Tetragonal Er2MnB2 from first principles

The starting structure is that of Pr2WC2 (P42/mnm), with Pr replaced by Er, W replaced by Mn, and C replaced by B.

Method
VASP relaxed the atoms and the lattice in PBE, with PBE PAW potentials (B, Mn_pv, Er_3), a 520 eV cutoff, Gaussian smearing of 0.1 eV and 5×5×3 k-points along the computed cell's own vectors. The spins are collinear and spin–orbit coupling is left out, so no moment has an orbital part. An atom's moment is the part within a sphere round it, so the atoms' moments needn't add up to the cell's. In a test, a search of spin orders like the one below ended with antiparallel spins for three in four known antiferromagnets, and with parallel ones for seven in eight ferromagnets.

Computing times, on virtual CPUs of a shared server
Method | k-points | Work | Runs | Total CPU time
PBE (VASP) | 5×5×3 | 1 cell of 20 atoms, relaxed | 5 | 3.4 h
A total includes any relaxation, mostly from another method's geometry, and further runs for band edges, spin states, other properties or references, whose cells and meshes can differ.

The 4f electrons of Er are frozen in the core, as in Er³⁺, so no computed moment includes theirs. By Hund's rules the free ion has 9 μB, from spin and orbit together, and a crystal's field can lower that. The PBE formation energy is against the pure elements, each relaxed by the same method, and has no fitted corrections. In a test on known compounds, such values lay typically 0.05 eV per atom from measured enthalpies, and over 0.18 in one case of ten. It doesn't show whether the crystal is stable against other compounds.

Structure
The crystal is tetragonal (P42/mnm). Its 20-atom cell in JSON:
{"lattice_angstrom": [[5.7124, 0.0, 0.0], [0.0, 5.7124, 0.0], [0.0, 0.0, 9.7779]], "species": ["B", "B", "B", "B", "B", "B", "B", "B", "Mn", "Mn", "Mn", "Mn", "Er", "Er", "Er", "Er", "Er", "Er", "Er", "Er"], "fractional": [[0.0, 0.0, 0.8593], [0.5, 0.5, 0.6407], [0.5, 0.5, 0.3593], [0.5, 0.0, 0.0], [0.5, 0.0, 0.5], [0.0, 0.5, 0.0], [0.0, 0.5, 0.5], [0.0, 0.0, 0.1407], [0.6749, 0.3251, 0.5], [0.3251, 0.6749, 0.5], [0.8251, 0.8251, 0.0], [0.1749, 0.1749, 0.0], [0.3026, 0.6974, 0.1578], [0.6974, 0.3026, 0.8422], [0.8026, 0.8026, 0.3422], [0.1974, 0.1974, 0.6578], [0.6974, 0.3026, 0.1578], [0.3026, 0.6974, 0.8422], [0.1974, 0.1974, 0.3422], [0.8026, 0.8026, 0.6578]]}

Spin moments in μB, without the 4f electrons of Er, in the same order of atoms:
PBE: 0.00 0.00 0.00 0.00 0.00 0.00 0.00 0.00 0.00 0.00 0.00 0.00 0.00 0.00 0.00 0.00 0.00 0.00 0.00 0.00

Results
Property | Method and value
Net spin moment of the 20-atom cell, without the 4f electrons of Er | PBE gives 0.01 μB
Formation energy | PBE gives −0.120 eV/atom
Volume | PBE gives 15.95 Å³ per atom

In PBE the state given has no atom with a moment of 0.1 μB or more, and no gap or one of under 0.1 eV. Its spins started with sizes of 4 μB on Mn. The crystal was first relaxed from a start with parallel spins, and two other patterns of signs were then tried at that geometry. The first state is the one given. The nearest other had antiparallel spins that cancel, and lay within 1 meV per atom of Mn of it, above or below. So small a difference leaves the true order open. The relaxation kept the symmetry of the atoms and their starting spins. Any distortions of under 0.02 Å were then averaged out.